Relaxed structures: Ti4Co3Pt

In Ti4Co3Pt, a fraction x of the Pt atoms was replaced by Pd. Every composition used one cell of 16 atoms with 2 of these sites, and the atoms and the lattice relaxed.

Ti4Co3Pt (C2/m), spin-polarized, relaxed in PBEsol:
{"group": "C2/m", "cell": {"a": 7.259, "b": 4.302, "c": 7.084, "beta": 105.18}, "sites": [["Co", "2a", 0, 0, 0], ["Co", "4i", 0.2304, 0, 0.7364], ["Pt", "2d", 0, 0.5, 0.5], ["Ti", "4i", 0.1233, 0, 0.3537], ["Ti", "4i", 0.1287, 0.5, 0.8941]]}

Ti4Co3Pd (C2/m), spin-polarized, relaxed in PBEsol:
{"group": "C2/m", "cell": {"a": 7.318, "b": 4.237, "c": 7.312, "beta": 109.32}, "sites": [["Co", "2a", 0, 0, 0], ["Co", "4i", 0.2493, 0.5, 0.2485], ["Pd", "2d", 0, 0.5, 0.5], ["Ti", "4i", 0.1192, 0, 0.3582], ["Ti", "4i", 0.1295, 0.5, 0.8881]]}

Ti4Co3Pd (C2/m), spin-polarized, relaxed in r2SCAN (doubtful):
{"group": "C2/m", "cell": {"a": 7.452, "b": 4.303, "c": 7.438, "beta": 109.49}, "sites": [["Co", "2a", 0, 0, 0], ["Co", "4i", 0.25, 0.5, 0.2502], ["Pd", "2d", 0, 0.5, 0.5], ["Ti", "4i", 0.1206, 0, 0.3618], ["Ti", "4i", 0.1285, 0.5, 0.8853]]}
